Relaxed structures: SnSi4C5

One point defect at a time was put into SnSi4C5: C vacancy (site 1 of 3); C vacancy (site 3 of 3); Si-on-C antisite (site 3 of 3). The perfect cell has 50 atoms. Its lattice was held, and the atoms relaxed.

A neutral C vacancy (site 1 of 3) in SnSi4C5 (I-4m2), 50-atom cell, spin-polarized, relaxed in r2SCAN:
49
Lattice="3.1694 0 6.3388 -6.3388 0 3.1694 -4.7541 -11.2911 -1.5847" pbc="T T T"
Si -4.754 -8.084 0
Si -1.583 -3.209 0.001
C -6.33 -9.142 0.052
Si -3.171 -10.151 1.544
C -4.747 -11.273 1.595
Si -9.501 -10.229 1.567
Si -6.346 -10.229 1.602
C -4.741 -7.078 1.6
C -7.924 -7.044 1.585
Sn -3.166 -5.652 1.595
Sn -6.329 -5.647 1.586
C -1.581 -2.129 1.584
Si -3.163 -1.063 1.58
Si 0 -1.05 1.585
C -9.517 -9.142 3.118
C -6.392 -9.173 3.178
Si -4.806 -8.154 3.17
Si -1.533 -8.154 3.169
Si -7.942 -8.082 3.163
C -6.335 -4.239 3.171
C -3.169 -4.229 3.169
C -0.004 -4.239 3.168
Si -4.755 -3.2 3.169
Si -1.584 -3.2 3.17
C -3.169 -0.008 3.169
C -4.743 -11.277 4.743
C -1.591 -11.273 4.744
C -4.744 -7.083 4.741
C -1.598 -7.078 4.738
Sn -3.173 -5.652 4.744
C -7.935 -11.277 4.765
Si -6.339 -10.23 4.754
Si -3.168 -10.151 4.795
C -7.933 -7.083 4.767
Sn -6.339 -5.661 4.754
Sn -0.01 -5.647 4.753
C -4.758 -2.129 4.755
C -1.581 -2.126 4.757
C 1.585 -2.139 4.754
Si -3.176 -1.063 4.759
Si 0.011 -1.059 4.754
C -6.286 -9.173 6.33
Si -4.736 -8.082 6.345
C -3.169 -4.239 6.332
C -0.001 -4.239 6.345
Si -4.756 -3.209 6.338
Si -1.585 -3.203 6.339
C -1.589 -2.126 7.92
Si -3.181 -1.059 7.924

A neutral C vacancy (site 1 of 3) in SnSi4C5 (I-4m2), 50-atom cell, spin-polarized, relaxed in PBE:
49
Lattice="3.1877 0 6.3754 -6.3754 0 3.1877 -4.7815 -11.3514 -1.5938" pbc="T T T"
Si -4.782 -8.131 0
Si -1.591 -3.223 0.001
C -6.367 -9.193 0.052
C -4.775 -11.333 1.605
Si -9.556 -10.286 1.576
Si -6.382 -10.286 1.611
Si -3.189 -10.208 1.552
C -7.969 -7.086 1.594
C -4.767 -7.122 1.61
Sn -6.366 -5.677 1.594
Sn -3.184 -5.681 1.603
C -1.59 -2.138 1.592
Si -3.18 -1.067 1.589
Si 0 -1.055 1.594
C -9.572 -9.193 3.136
C -6.428 -9.225 3.196
Si -4.834 -8.199 3.188
Si -1.541 -8.199 3.188
Si -7.987 -8.128 3.182
C -6.371 -4.257 3.189
C -0.004 -4.257 3.187
C -3.188 -4.247 3.188
Si -4.782 -3.214 3.187
Si -1.594 -3.214 3.188
C -3.188 -0.008 3.188
C -7.981 -11.337 4.793
C -4.77 -11.337 4.77
C -1.601 -11.333 4.771
Si -6.375 -10.286 4.782
Si -3.186 -10.208 4.823
C -7.98 -7.127 4.796
C -4.771 -7.127 4.768
C -1.608 -7.122 4.765
Sn -6.375 -5.691 4.782
Sn -3.191 -5.681 4.772
Sn -0.01 -5.677 4.781
C -4.785 -2.138 4.783
C -1.59 -2.135 4.785
C 1.594 -2.149 4.782
Si -3.195 -1.067 4.786
Si 0.011 -1.064 4.781
C -6.322 -9.225 6.367
Si -4.764 -8.128 6.381
C -3.187 -4.256 6.369
C -0.001 -4.256 6.382
Si -4.784 -3.223 6.375
Si -1.594 -3.217 6.375
C -1.598 -2.135 7.966
Si -3.199 -1.064 7.969

A neutral C vacancy (site 3 of 3) in SnSi4C5 (I-4m2), 50-atom cell, relaxed in r2SCAN:
49
Lattice="3.1694 0 6.3388 -6.3388 0 3.1694 -4.7541 -11.2911 -1.5847" pbc="T T T"
C -6.344 -9.168 0.004
Si -4.754 -8.108 0
Si -1.537 -3.214 0.022
C -3.147 -4.261 0.148
Sn -6.32 -5.65 1.509
C -4.751 -11.284 1.591
Si -9.504 -10.231 1.585
Si -6.343 -10.231 1.585
Si -3.17 -10.21 1.588
C -4.771 -7.096 1.569
C -7.924 -7.044 1.585
C -1.569 -2.098 1.56
Si -3.167 -1.049 1.557
Si 0 -1.036 1.585
Sn -3.166 -5.717 1.788
C -6.226 -4.234 3.137
C -9.504 -9.168 3.165
C -6.352 -9.175 3.164
C -3.169 -9.146 3.169
Si -7.923 -8.089 3.163
Si -4.781 -8.105 3.169
Si -1.558 -8.105 3.17
C -0.112 -4.234 3.201
Si -4.647 -3.079 3.163
Si -1.692 -3.079 3.176
C -3.169 -0.019 3.169
Sn -3.172 -5.717 4.551
C -4.746 -11.276 4.742
C -1.588 -11.284 4.748
C -7.9 -7.09 4.742
C -7.932 -11.276 4.766
Si -6.339 -10.222 4.754
Si -3.169 -10.21 4.751
C -4.778 -7.09 4.767
C -1.568 -7.096 4.77
Sn -6.339 -5.647 4.754
Sn -0.018 -5.65 4.83
C 1.585 -2.167 4.754
C -4.77 -2.098 4.779
C -1.574 -2.103 4.791
Si 0.013 -1.061 4.758
Si -3.171 -1.049 4.782
C -3.192 -4.261 6.191
C -6.325 -9.175 6.345
Si -4.755 -8.089 6.345
Si -4.802 -3.214 6.317
Si -1.585 -3.211 6.339
C -1.596 -2.103 7.887
Si -3.182 -1.061 7.92

A neutral C vacancy (site 3 of 3) in SnSi4C5 (I-4m2), 50-atom cell, relaxed in PBE:
49
Lattice="3.1877 0 6.3754 -6.3754 0 3.1877 -4.7815 -11.3514 -1.5938" pbc="T T T"
C -6.38 -9.218 0.004
Si -4.782 -8.154 0
Si -1.545 -3.229 0.021
C -3.165 -4.276 0.146
Sn -6.357 -5.68 1.518
C -4.778 -11.345 1.6
Si -9.559 -10.287 1.594
Si -6.379 -10.287 1.594
Si -3.188 -10.266 1.597
C -7.969 -7.085 1.594
C -4.797 -7.136 1.578
C -1.578 -2.11 1.569
Si -3.186 -1.056 1.567
Si 0 -1.042 1.594
Sn -3.185 -5.742 1.796
C -9.558 -9.218 3.183
C -6.389 -9.224 3.182
C -3.188 -9.197 3.188
Si -7.969 -8.134 3.181
Si -4.807 -8.149 3.187
Si -1.569 -8.149 3.189
C -6.263 -4.252 3.155
C -0.113 -4.252 3.22
Si -4.672 -3.097 3.181
Si -1.703 -3.097 3.194
C -3.188 -0.02 3.188
Sn -3.191 -5.742 4.579
C -7.977 -11.337 4.793
C -4.774 -11.337 4.77
C -1.597 -11.345 4.775
Si -6.375 -10.278 4.782
Si -3.187 -10.266 4.778
C -7.946 -7.131 4.769
C -4.804 -7.131 4.794
C -1.579 -7.136 4.797
Sn -6.375 -5.676 4.782
C 1.594 -2.177 4.782
C -4.798 -2.11 4.807
C -1.583 -2.115 4.818
Si -3.19 -1.056 4.808
Si 0.013 -1.067 4.785
Sn -0.018 -5.68 4.858
C -3.211 -4.276 6.229
C -6.362 -9.224 6.381
Si -4.782 -8.134 6.382
Si -4.831 -3.229 6.355
Si -1.594 -3.226 6.375
C -1.605 -2.115 7.933
Si -3.201 -1.067 7.966

A neutral Si-on-C antisite (site 3 of 3) in SnSi4C5 (I-4m2), 50-atom cell, relaxed in r2SCAN:
50
Lattice="3.1694 0 6.3388 -6.3388 0 3.1694 -4.7541 -11.2911 -1.5847" pbc="T T T"
C -6.351 -9.173 -0.004
Si -4.754 -8.143 0
Si -1.648 -3.192 -0.005
Sn -3.17 -5.819 1.421
C -7.924 -11.286 1.585
C -4.756 -11.264 1.592
Si -9.507 -10.225 1.586
Si -6.34 -10.225 1.583
Si -3.165 -10.216 1.583
C -7.924 -7.057 1.585
C -4.801 -7.124 1.565
Sn -6.331 -5.642 1.629
C -1.561 -2.073 1.559
Si -3.175 -1.049 1.593
Si 0 -1.001 1.585
C -9.496 -9.173 3.174
C -6.335 -9.179 3.16
C -3.169 -9.157 3.169
Si -7.903 -8.114 3.154
Si -4.762 -8.11 3.17
Si -1.577 -8.11 3.168
Si -3.169 -4.266 3.169
C -6.456 -4.223 3.192
Si -4.988 -3.07 3.175
Si -1.351 -3.07 3.164
C -7.93 -11.275 4.744
C -1.582 -11.264 4.746
C -7.874 -7.118 4.731
Sn -0.008 -5.642 4.71
Si -3.164 -1.049 4.746
C -4.748 -11.275 4.764
Si -6.339 -10.225 4.754
Si -3.173 -10.216 4.756
C -4.804 -7.118 4.777
C -1.538 -7.124 4.774
Sn -6.339 -5.642 4.754
C -4.778 -2.073 4.78
C -1.545 -2.08 4.779
C 1.585 -2.107 4.754
Si 0.017 -1.025 4.771
Sn -3.168 -5.819 4.918
C -6.343 -9.179 6.348
C -6.221 -4.223 6.316
C -0.033 -4.235 6.29
Si -4.691 -3.192 6.344
Si -1.585 -3.205 6.339
Si -4.775 -8.114 6.354
C -3.137 -4.235 6.388
C -1.624 -2.08 7.899
Si -3.186 -1.025 7.907

A neutral Si-on-C antisite (site 3 of 3) in SnSi4C5 (I-4m2), 50-atom cell, relaxed in PBE:
50
Lattice="3.1877 0 6.3754 -6.3754 0 3.1877 -4.7815 -11.3514 -1.5938" pbc="T T T"
C -6.388 -9.223 -0.005
Si -4.782 -8.189 0
Si -1.659 -3.207 -0.005
Sn -3.189 -5.851 1.431
C -7.969 -11.347 1.594
C -4.784 -11.325 1.602
Si -9.562 -10.281 1.596
Si -6.377 -10.281 1.592
Si -3.184 -10.271 1.592
C -4.829 -7.166 1.575
C -7.969 -7.098 1.594
Sn -6.367 -5.672 1.638
C -1.569 -2.082 1.567
Si -3.194 -1.055 1.602
Si 0 -1.005 1.594
C -9.551 -9.223 3.192
C -6.372 -9.23 3.178
C -3.188 -9.208 3.188
Si -7.948 -8.159 3.172
Si -4.79 -8.156 3.189
Si -1.585 -8.156 3.187
Si -3.188 -4.28 3.188
C -6.495 -4.242 3.211
Si -5.02 -3.081 3.193
Si -1.355 -3.081 3.182
Sn -0.009 -5.672 4.737
C -7.976 -11.335 4.771
C -4.775 -11.335 4.792
C -1.591 -11.325 4.774
Si -6.375 -10.281 4.782
Si -3.192 -10.271 4.783
C -7.919 -7.161 4.759
C -4.832 -7.161 4.804
C -1.546 -7.166 4.8
Sn -6.375 -5.672 4.782
C -4.806 -2.082 4.808
C -1.554 -2.09 4.807
C 1.594 -2.118 4.782
Si -3.182 -1.055 4.773
Si 0.017 -1.03 4.798
Sn -3.187 -5.851 4.944
C -0.034 -4.255 6.328
C -6.379 -9.23 6.385
Si -4.803 -8.159 6.391
C -3.154 -4.255 6.422
C -6.256 -4.242 6.352
Si -4.717 -3.207 6.38
Si -1.594 -3.22 6.375
C -1.634 -2.09 7.944
Si -3.205 -1.03 7.952
